Relaxed structures: CrMn2GaN

The Cr and Mn atoms of CrMn2GaN were arranged in different patterns on the sites that they share. All patterns used one cell of 10 atoms with 6 of these sites, and the atoms and the lattice relaxed.

CrMn2GaN (P4/mmm), P4/mmm order with 67% unlike pairs, spin-polarized, relaxed in LDA:
{"group": "P4/mmm", "cell": {"a": 3.693, "c": 3.743}, "sites": [["Cr", "1d", 0.5, 0.5, 0.5], ["Ga", "1b", 0, 0, 0.5], ["Mn", "2f", 0, 0.5, 0], ["N", "1c", 0.5, 0.5, 0]]}
